Relaxed structures: SnCdTe2

One point defect at a time was put into SnCdTe2: Sn vacancy; Te vacancy; Sn interstitial. The perfect cell has 28 atoms. Its lattice was held, and the atoms relaxed.

A neutral Sn vacancy in SnCdTe2 (R-3m), 28-atom cell, relaxed in PBEsol (VASP):
{"group": "R-3", "cell": {"a": 11.549, "c": 21.045}, "sites": [["Cd", "3b", 0, 0, 0.5], ["Cd", "18f", 0.039, 0.8001, 0.1688], ["Sn", "18f", 0.0553, 0.8106, 0.6684], ["Te", "6c", 0, 0, 0.2444], ["Te", "18f", 0.0404, 0.8052, 0.912], ["Te", "18f", 0.0464, 0.8112, 0.419]]}

A neutral Te vacancy in SnCdTe2 (R-3m), 28-atom cell, relaxed in PBEsol (VASP):
{"group": "R3", "cell": {"a": 11.549, "c": 21.045}, "sites": [["Cd", "3a", 0, 0, 0.0675], ["Cd", "9b", 0.0453, 0.8072, 0.7347], ["Cd", "9b", 0.1312, 0.4242, 0.0776], ["Sn", "3a", 0, 0, 0.5708], ["Sn", "9b", 0.0448, 0.8362, 0.2438], ["Sn", "9b", 0.1473, 0.4297, 0.57], ["Te", "3a", 0, 0, 0.8159], ["Te", "9b", 0.0344, 0.8018, 0.4838], ["Te", "9b", 0.0551, 0.8107, 0.9894], ["Te", "9b", 0.1411, 0.4253, 0.3244], ["Te", "9b", 0.1498, 0.4262, 0.8164]]}

A neutral Sn interstitial in SnCdTe2 (R-3m), 28-atom cell, relaxed in PBEsol (VASP):
29
Lattice="-6.5476 1.2601 7.015 -4.3651 -5.0404 -7.015 2.1825 -6.3005 7.015" pbc="T T T"
Te -4.293 -5.316 -1.906
Sn -4.346 -7.811 -0.097
Sn -6.447 -4.067 -0.134
Sn -2.227 -3.862 -0.075
Te -2.12 -6.479 1.428
Te -4.366 -10.273 1.723
Te -6.571 -6.558 1.673
Te -8.558 -2.732 1.661
Te -0.059 -2.544 1.734
Te -4.367 -2.71 1.787
Sn -2.045 -9.217 3.337
Cd -8.677 -5.22 3.327
Cd 0.302 -4.918 3.317
Cd -6.538 -9.006 3.418
Cd -4.727 -5.164 3.372
Cd -6.501 -1.414 3.427
Cd -2.198 -1.384 3.417
Cd -2.123 -6.21 4.155
Te -4.356 -7.826 5.093
Te 0.148 -7.698 5.128
Te -8.619 -7.649 5.102
Te -6.631 -3.898 5.125
Te -4.34 -0.154 5.096
Te -2.291 -3.692 5.221
Sn -6.394 -6.454 6.9
Sn -4.532 -2.65 6.942
Sn -6.455 1.204 6.89
Sn -2.183 -6.528 7.149
Te -4.335 -5.198 8.768
